Relaxed structures: In5Ga2AsSb6

One point defect at a time was put into In5Ga2AsSb6: In-on-Ga antisite (next to 2 As and 2 Sb); As-on-Ga antisite (next to 4 Sb); Sb vacancy (site 1 of 6). The perfect cell has 28 atoms. Its lattice was held, and the atoms relaxed.

In5Ga2AsSb6 (P1), relaxed in r2SCAN:
28
Lattice="0 -9.0145 0 9.7984 -2.2536 0.0139 -4.1112 4.5073 10.2366" pbc="T T T"
Sb 5.067 -9.015 0.957
Sb 5.067 -4.508 0.957
Ga 3.625 -6.761 1.361
Ga 3.625 -2.254 1.361
Sb 8.678 -6.761 2.566
Sb 8.678 -2.254 2.566
In 7.057 -9.014 2.972
In 7.057 -4.507 2.972
Sb 2.735 -6.761 3.878
Sb 2.735 -2.254 3.878
In 1.104 -4.507 4.271
In 1.104 0.001 4.271
Sb 6.188 -4.508 5.652
Sb 6.188 -0.001 5.652
In 4.556 -6.761 6.068
In 4.556 -2.254 6.068
Sb 0.257 -4.506 6.968
Sb 0.257 0.001 6.968
In -1.38 -2.252 7.369
In -1.38 2.255 7.369
As 3.458 -6.762 8.501
As 3.458 -2.255 8.501
Ga 2.188 -4.507 8.801
Ga 2.188 0 8.801
Sb -2.559 -2.254 9.92
Sb -2.559 2.253 9.92
In 5.551 -2.254 10.161
In 5.551 2.254 10.161

In5Ga2AsSb6 (P1), relaxed in PBEsol:
28
Lattice="0 -8.9764 0 9.7391 -2.2441 0.0141 -4.086 4.4882 10.1837" pbc="T T T"
Sb 5.035 -8.977 0.951
Sb 5.035 -4.489 0.951
Ga 3.606 -6.732 1.354
Ga 3.606 -2.244 1.354
Sb 8.622 -6.732 2.55
Sb 8.622 -2.244 2.55
In 7.011 -8.976 2.958
In 7.011 -4.488 2.958
Sb 2.722 -6.732 3.86
Sb 2.722 -2.244 3.86
In 1.098 -4.487 4.245
In 1.098 0.001 4.245
Sb 6.15 -4.49 5.626
Sb 6.15 -0.001 5.626
In 4.529 -6.733 6.041
In 4.529 -2.245 6.041
Sb 0.257 -4.486 6.93
Sb 0.257 0.002 6.93
In -1.368 -2.241 7.332
In -1.368 2.247 7.332
As 3.432 -6.734 8.459
As 3.432 -2.246 8.459
Ga 2.181 -4.489 8.756
Ga 2.181 -0.001 8.756
Sb -2.545 -2.245 9.869
Sb -2.545 2.244 9.869
In 5.517 -2.244 10.105
In 5.517 2.244 10.105

A neutral In-on-Ga antisite (next to 2 As and 2 Sb) in In5Ga2AsSb6 (P1), 28-atom cell, relaxed in r2SCAN:
28
Lattice="0 -9.0145 0 9.7984 -2.2536 0.0139 -4.1112 4.5073 10.2366" pbc="T T T"
Sb 5.073 -9.021 0.962
Sb 5.012 -4.502 1.07
Ga 3.633 -6.781 1.403
Ga 3.599 -2.235 1.393
Sb 8.666 -2.244 2.528
Sb 8.675 -6.77 2.56
In 7.049 -9.016 2.981
In 7.083 -4.505 2.971
Sb 2.695 -6.771 3.887
Sb 2.709 -2.244 3.899
In 1.063 -0.003 4.246
In 1.089 -4.504 4.275
Sb 6.213 -4.52 5.631
Sb 6.159 0.011 5.652
In 4.55 -6.734 6.026
In 4.58 -2.282 6.042
Sb 0.15 0.008 6.893
Sb 0.266 -4.512 6.978
In -1.389 -2.277 7.369
In -1.415 2.281 7.364
As 3.531 -6.657 8.476
As 3.536 -2.36 8.487
Ga 2.207 -4.509 8.805
In 2.209 0 8.801
Sb -2.508 -2.254 9.936
Sb -2.564 2.254 9.926
In 5.588 -6.732 10.152
In 5.589 -2.282 10.175

A neutral In-on-Ga antisite (next to 2 As and 2 Sb) in In5Ga2AsSb6 (P1), 28-atom cell, relaxed in PBEsol:
28
Lattice="0 -8.9764 0 9.7391 -2.2441 0.0141 -4.086 4.4882 10.1837" pbc="T T T"
Sb 5.042 -8.984 0.956
Sb 4.98 -4.483 1.063
Ga 3.616 -6.753 1.397
Ga 3.579 -2.224 1.386
Sb 8.619 -6.743 2.544
Sb 8.612 -2.234 2.51
In 7.003 -8.979 2.97
In 7.038 -4.486 2.956
Sb 2.68 -6.743 3.868
Sb 2.697 -2.234 3.882
In 1.082 -4.483 4.248
In 1.057 -0.004 4.221
Sb 6.177 -4.502 5.604
Sb 6.12 0.011 5.628
In 4.521 -6.704 5.996
In 4.553 -2.273 6.015
Sb 0.267 -4.493 6.939
Sb 0.15 0.009 6.856
In -1.376 -2.268 7.333
In -1.403 2.273 7.329
As 3.506 -6.631 8.432
As 3.51 -2.348 8.444
Ga 2.197 -4.49 8.761
In 2.197 0 8.756
Sb -2.493 -2.244 9.887
Sb -2.551 2.244 9.876
In 5.556 -6.704 10.095
In 5.555 -2.272 10.12

A neutral As-on-Ga antisite (next to 4 Sb) in In5Ga2AsSb6 (P1), 28-atom cell, relaxed in r2SCAN:
28
Lattice="0 -9.0145 0 9.7984 -2.2536 0.0139 -4.1112 4.5073 10.2366" pbc="T T T"
Sb 5.126 -9.124 0.938
Sb 5.118 -4.411 0.94
As 3.624 -6.764 1.363
Ga 3.607 -2.256 1.366
Sb 8.66 -6.761 2.566
Sb 8.703 -2.255 2.574
In 7.073 -9.032 2.979
In 7.069 -4.494 2.983
Sb 2.747 -2.261 3.885
Sb 2.704 -6.742 3.964
In 1.077 -4.477 4.277
In 1.117 -0.018 4.279
Sb 6.186 -0.013 5.646
Sb 6.201 -4.494 5.657
In 4.603 -6.757 6.083
In 4.556 -2.258 6.083
Sb 0.249 -4.513 6.979
Sb 0.246 0.006 6.969
In -1.364 -2.253 7.364
In -1.388 2.253 7.362
As 3.461 -6.773 8.482
As 3.434 -2.249 8.501
Ga 2.205 -4.524 8.778
Ga 2.187 0.009 8.772
Sb -2.64 -2.246 9.863
Sb -2.56 2.253 9.913
In 5.518 -2.222 10.16
In 5.529 2.23 10.161

A neutral As-on-Ga antisite (next to 4 Sb) in In5Ga2AsSb6 (P1), 28-atom cell, relaxed in PBEsol:
28
Lattice="0 -8.9764 0 9.7391 -2.2441 0.0141 -4.086 4.4882 10.1837" pbc="T T T"
Sb 5.09 -9.081 0.933
Sb 5.084 -4.397 0.937
As 3.606 -6.736 1.352
Ga 3.582 -2.248 1.362
Sb 8.604 -6.734 2.55
Sb 8.64 -2.243 2.555
In 7.022 -8.99 2.969
In 7.022 -4.477 2.974
Sb 2.698 -6.71 3.939
Sb 2.734 -2.249 3.872
In 1.073 -4.458 4.247
In 1.111 -0.012 4.246
Sb 6.165 -4.475 5.637
Sb 6.146 -0.013 5.624
In 4.574 -6.727 6.059
In 4.529 -2.249 6.059
Sb 0.254 -4.498 6.938
Sb 0.249 0.009 6.924
In -1.342 -2.244 7.325
In -1.375 2.243 7.326
As 3.428 -6.745 8.443
As 3.409 -2.242 8.461
Ga 2.199 -4.502 8.734
Ga 2.177 0.004 8.728
Sb -2.619 -2.238 9.809
Sb -2.548 2.244 9.861
In 5.488 -2.216 10.105
In 5.493 2.222 10.103

A neutral Sb vacancy (site 1 of 6) in In5Ga2AsSb6 (P1), 28-atom cell, relaxed in r2SCAN:
27
Lattice="0 -9.0145 0 9.7984 -2.2536 0.0139 -4.1112 4.5073 10.2366" pbc="T T T"
In 9.684 -6.795 0.162
In 9.724 -2.237 0.159
In 5.049 -9.015 0.889
Sb 5.23 -4.499 1.078
Ga 3.712 -6.675 1.531
Ga 3.681 -2.339 1.506
Sb 8.5 -7.098 2.75
Sb 8.497 -1.901 2.712
In 7.328 -4.492 3.046
Sb 2.807 -6.754 4.031
Sb 2.704 -2.258 3.988
In 1.035 -4.555 4.317
In 1.04 0.045 4.269
Sb 6.473 -0.005 5.296
Sb 6.283 -4.493 5.697
In 4.784 -6.871 6.1
In 4.718 -2.143 6.064
Sb 0.328 0.028 7.043
Sb 0.323 -4.543 7.125
In -1.302 -2.239 7.448
In -1.43 2.233 7.398
As 3.62 -2.219 8.541
As 3.651 -6.797 8.555
Ga 2.421 -4.521 8.79
Ga 2.281 0.013 8.858
Sb -2.435 -2.255 10.05
Sb -2.498 2.24 10.054

A neutral Sb vacancy (site 1 of 6) in In5Ga2AsSb6 (P1), 28-atom cell, relaxed in PBEsol:
27
Lattice="0 -8.9764 0 9.7391 -2.2441 0.0141 -4.086 4.4882 10.1837" pbc="T T T"
In 9.622 -6.78 0.184
In 9.654 -2.224 0.18
In 5.087 -8.986 0.933
Sb 5.208 -4.48 1.074
Ga 3.709 -6.659 1.534
Ga 3.667 -2.32 1.496
Sb 8.387 -1.837 2.714
Sb 8.398 -7.133 2.758
In 7.31 -4.479 3.021
Sb 2.787 -6.724 4.024
Sb 2.659 -2.242 3.963
In 1.005 0.061 4.24
In 1.005 -4.542 4.301
Sb 6.486 -0.002 5.169
Sb 6.239 -4.466 5.653
In 4.69 -2.104 6.01
In 4.777 -6.863 6.061
Sb 0.32 0.033 7.008
Sb 0.315 -4.527 7.101
In -1.302 -2.228 7.407
In -1.442 2.225 7.351
As 3.64 -6.771 8.505
As 3.612 -2.203 8.488
Ga 2.424 -4.498 8.749
Ga 2.281 0.014 8.812
Sb -2.412 -2.257 10.011
Sb -2.497 2.23 10.006
